Relaxed structures: Ba2UP2O10

Biaxial strain was applied to Ba2UP2O10 in the (100) plane. Positive strain is tensile. The atoms and the rest of the lattice relaxed, so that the only stress is the imposed one.

Ba2UP2O10 (C2/m), relaxed in HSE06:
{"group": "C2/m", "cell": {"a": 12.623, "b": 5.503, "c": 7.041, "beta": 102.79}, "sites": [["Ba", "4i", 0.1624, 0, 0.2036], ["O", "4i", 0.0313, 0.5, 0.2681], ["O", "4i", 0.0511, 0, 0.8231], ["O", "4i", 0.2456, 0.5, 0.1288], ["O", "8j", 0.14, 0.2246, 0.5866], ["P", "4i", 0.1464, 0, 0.7247], ["U", "2d", 0, 0.5, 0.5]]}

Ba2UP2O10 (C2/m), relaxed in PBEsol:
{"group": "C2/m", "cell": {"a": 12.543, "b": 5.432, "c": 6.966, "beta": 102.97}, "sites": [["Ba", "4i", 0.162, 0, 0.2062], ["O", "4i", 0.0313, 0.5, 0.2606], ["O", "4i", 0.0502, 0, 0.822], ["O", "4i", 0.2429, 0.5, 0.1231], ["O", "8j", 0.1427, 0.2283, 0.5844], ["P", "4i", 0.1481, 0, 0.7262], ["U", "2d", 0, 0.5, 0.5]]}

Ba2UP2O10 (C2/m), relaxed in r2SCAN+D3(BJ)-ATM:
{"group": "C2/m", "cell": {"a": 12.597, "b": 5.436, "c": 6.964, "beta": 103.36}, "sites": [["Ba", "4i", 0.1616, 0, 0.206], ["O", "4i", 0.0287, 0.5, 0.2602], ["O", "4i", 0.0517, 0, 0.8169], ["O", "4i", 0.2426, 0.5, 0.1247], ["O", "8j", 0.1438, 0.2275, 0.5837], ["P", "4i", 0.1493, 0, 0.724], ["U", "2d", 0, 0.5, 0.5]]}

Ba2UP2O10 (C2/m), +0.75% biaxial strain in the (100) plane, relaxed in HSE06:
{"group": "C2/m", "cell": {"a": 12.563, "b": 5.545, "c": 7.095, "beta": 102.96}, "sites": [["Ba", "4i", 0.163, 0, 0.2026], ["O", "4i", 0.0324, 0.5, 0.2709], ["O", "4i", 0.0505, 0, 0.8238], ["O", "4i", 0.2454, 0.5, 0.1283], ["O", "8j", 0.1394, 0.2234, 0.5888], ["P", "4i", 0.146, 0, 0.7257], ["U", "2d", 0, 0.5, 0.5]]}

Ba2UP2O10 (C2/m), +0.75% biaxial strain in the (100) plane, relaxed in PBEsol:
{"group": "C2/m", "cell": {"a": 12.486, "b": 5.472, "c": 7.018, "beta": 103.13}, "sites": [["Ba", "4i", 0.1626, 0, 0.2055], ["O", "4i", 0.0324, 0.5, 0.2633], ["O", "4i", 0.0498, 0, 0.8232], ["O", "4i", 0.2426, 0.5, 0.1227], ["O", "8j", 0.1421, 0.2269, 0.5865], ["P", "4i", 0.1478, 0, 0.7273], ["U", "2d", 0, 0.5, 0.5]]}

Ba2UP2O10 (C2/m), +0.75% biaxial strain in the (100) plane, relaxed in r2SCAN:
{"group": "C2/m", "cell": {"a": 12.577, "b": 5.497, "c": 7.057, "beta": 103.24}, "sites": [["Ba", "4i", 0.1622, 0, 0.2053], ["O", "4i", 0.0314, 0.5, 0.2652], ["O", "4i", 0.0509, 0, 0.8199], ["O", "4i", 0.2437, 0.5, 0.1262], ["O", "8j", 0.1419, 0.2254, 0.5866], ["P", "4i", 0.1478, 0, 0.7253], ["U", "2d", 0, 0.5, 0.5]]}

Ba2UP2O10 (C2/m), +1.5% biaxial strain in the (100) plane, relaxed in HSE06:
{"group": "C2/m", "cell": {"a": 12.508, "b": 5.586, "c": 7.148, "beta": 103.15}, "sites": [["Ba", "4i", 0.1635, 0, 0.2013], ["O", "4i", 0.0338, 0.5, 0.2737], ["O", "4i", 0.0498, 0, 0.8244], ["O", "4i", 0.2453, 0.5, 0.1276], ["O", "8j", 0.1389, 0.2222, 0.5911], ["P", "4i", 0.1455, 0, 0.7268], ["U", "2d", 0, 0.5, 0.5]]}

Ba2UP2O10 (C2/m), +1.5% biaxial strain in the (100) plane, relaxed in PBEsol:
{"group": "C2/m", "cell": {"a": 12.432, "b": 5.513, "c": 7.071, "beta": 103.28}, "sites": [["Ba", "4i", 0.1631, 0, 0.2045], ["O", "4i", 0.0336, 0.5, 0.2661], ["O", "4i", 0.0493, 0, 0.8242], ["O", "4i", 0.2424, 0.5, 0.1223], ["O", "8j", 0.1415, 0.2257, 0.5887], ["P", "4i", 0.1474, 0, 0.7283], ["U", "2d", 0, 0.5, 0.5]]}

Ba2UP2O10 (C2/m), +1.5% biaxial strain in the (100) plane, relaxed in r2SCAN:
{"group": "C2/m", "cell": {"a": 12.521, "b": 5.538, "c": 7.11, "beta": 103.39}, "sites": [["Ba", "4i", 0.1628, 0, 0.2047], ["O", "4i", 0.0326, 0.5, 0.2679], ["O", "4i", 0.0505, 0, 0.821], ["O", "4i", 0.2434, 0.5, 0.1259], ["O", "8j", 0.1413, 0.224, 0.5887], ["P", "4i", 0.1475, 0, 0.7264], ["U", "2d", 0, 0.5, 0.5]]}

Ba2UP2O10 (C2/m), +2.25% biaxial strain in the (100) plane, relaxed in HSE06:
{"group": "C2/m", "cell": {"a": 12.454, "b": 5.627, "c": 7.201, "beta": 103.35}, "sites": [["Ba", "4i", 0.1642, 0, 0.1997], ["O", "4i", 0.0352, 0.5, 0.2766], ["O", "4i", 0.049, 0, 0.825], ["O", "4i", 0.2453, 0.5, 0.1267], ["O", "8j", 0.1383, 0.2211, 0.5935], ["P", "4i", 0.145, 0, 0.7278], ["U", "2d", 0, 0.5, 0.5]]}

Ba2UP2O10 (C2/m), +2.25% biaxial strain in the (100) plane, relaxed in PBEsol:
{"group": "C2/m", "cell": {"a": 12.381, "b": 5.554, "c": 7.123, "beta": 103.47}, "sites": [["Ba", "4i", 0.1637, 0, 0.2033], ["O", "4i", 0.035, 0.5, 0.269], ["O", "4i", 0.0487, 0, 0.8251], ["O", "4i", 0.2422, 0.5, 0.1216], ["O", "8j", 0.1408, 0.2245, 0.5911], ["P", "4i", 0.1469, 0, 0.7295], ["U", "2d", 0, 0.5, 0.5]]}

Ba2UP2O10 (C2/m), +2.25% biaxial strain in the (100) plane, relaxed in r2SCAN:
{"group": "C2/m", "cell": {"a": 12.468, "b": 5.579, "c": 7.163, "beta": 103.54}, "sites": [["Ba", "4i", 0.1634, 0, 0.2037], ["O", "4i", 0.0339, 0.5, 0.2707], ["O", "4i", 0.05, 0, 0.8219], ["O", "4i", 0.2432, 0.5, 0.1255], ["O", "8j", 0.1406, 0.2228, 0.5909], ["P", "4i", 0.147, 0, 0.7274], ["U", "2d", 0, 0.5, 0.5]]}

Ba2UP2O10 (C2/m), +2.25% biaxial strain in the (100) plane, relaxed in r2SCAN+D3(BJ)-ATM:
{"group": "C2/m", "cell": {"a": 12.43, "b": 5.558, "c": 7.119, "beta": 103.71}, "sites": [["Ba", "4i", 0.1632, 0, 0.2042], ["O", "4i", 0.0319, 0.5, 0.2679], ["O", "4i", 0.0505, 0, 0.8204], ["O", "4i", 0.2418, 0.5, 0.1246], ["O", "8j", 0.1419, 0.2234, 0.5892], ["P", "4i", 0.1482, 0, 0.7267], ["U", "2d", 0, 0.5, 0.5]]}

Ba2UP2O10 (C2/m), +2.25% biaxial strain in the (100) plane, other dimensions held, relaxed in HSE06:
{"group": "C2/m", "cell": {"a": 12.636, "b": 5.627, "c": 7.201, "beta": 103.08}, "sites": [["Ba", "4i", 0.1632, 0, 0.1996], ["O", "4i", 0.0356, 0.5, 0.277], ["O", "4i", 0.0491, 0, 0.8261], ["O", "4i", 0.2483, 0.5, 0.1292], ["O", "8j", 0.1363, 0.2211, 0.5927], ["P", "4i", 0.1433, 0, 0.7271], ["U", "2d", 0, 0.5, 0.5]]}

Ba2UP2O10 (C2/m), +2.25% biaxial strain in the (100) plane, other dimensions held, relaxed in PBEsol:
{"group": "C2/m", "cell": {"a": 12.557, "b": 5.554, "c": 7.123, "beta": 103.26}, "sites": [["Ba", "4i", 0.1629, 0, 0.2035], ["O", "4i", 0.0356, 0.5, 0.2695], ["O", "4i", 0.0487, 0, 0.8261], ["O", "4i", 0.2452, 0.5, 0.1236], ["O", "8j", 0.1391, 0.2245, 0.5905], ["P", "4i", 0.1452, 0, 0.7289], ["U", "2d", 0, 0.5, 0.5]]}

Ba2UP2O10 (C2/m), +2.25% biaxial strain in the (100) plane, other dimensions held, relaxed in r2SCAN:
{"group": "C2/m", "cell": {"a": 12.648, "b": 5.579, "c": 7.163, "beta": 103.38}, "sites": [["Ba", "4i", 0.1627, 0, 0.2041], ["O", "4i", 0.0344, 0.5, 0.2713], ["O", "4i", 0.0501, 0, 0.8229], ["O", "4i", 0.246, 0.5, 0.1274], ["O", "8j", 0.1389, 0.2229, 0.5903], ["P", "4i", 0.1454, 0, 0.727], ["U", "2d", 0, 0.5, 0.5]]}
